Relaxed structures: Mn3Fe3CoPt

One point defect at a time was put into Mn3Fe3CoPt: Pt-on-Co antisite; Pt vacancy. The perfect cell has 32 atoms. Its lattice was held, and the atoms relaxed.

Mn3Fe3CoPt (Pmm2), spin-polarized, relaxed in PBEsol (doubtful):
{"group": "Pmm2", "cell": {"a": 3.534, "b": 3.621, "c": 7.044}, "sites": [["Co", "1d", 0.5, 0.5, 0.7483], ["Fe", "1a", 0, 0, 0.2522], ["Fe", "1a", 0, 0, 0.7476], ["Fe", "1c", 0.5, 0, 0.5119], ["Mn", "1b", 0, 0.5, 0.5137], ["Mn", "1b", 0, 0.5, 0.9866], ["Mn", "1c", 0.5, 0, 0.989], ["Pt", "1d", 0.5, 0.5, 0.2507]]}

A neutral Pt-on-Co antisite in Mn3Fe3CoPt (Pmm2), 32-atom cell, spin-polarized, relaxed in PBEsol (doubtful):
{"group": "Fmm2", "cell": {"a": 7.242, "b": 14.134, "c": 14.087}, "sites": [["Co", "4a", 0, 0, 0.7492], ["Co", "8c", 0, 0.2498, 0.7492], ["Fe", "8b", 0.25, 0.25, 0.1307], ["Fe", "8d", 0.243, 0, 0.6281], ["Fe", "16e", 0.2455, 0.1271, 0.7489], ["Fe", "16e", 0.25, 0.1251, 0.5011], ["Mn", "8b", 0.25, 0.25, 0.3698], ["Mn", "8c", 0, 0.1252, 0.6314], ["Mn", "8c", 0, 0.1252, 0.8688], ["Mn", "8c", 0, 0.1285, 0.1289], ["Mn", "8c", 0, 0.1285, 0.3712], ["Mn", "8d", 0.2427, 0, 0.872], ["Pt", "4a", 0, 0, 0.0016], ["Pt", "4a", 0, 0, 0.2497], ["Pt", "4a", 0, 0, 0.4992], ["Pt", "8c", 0, 0.25, 0.0002]]}
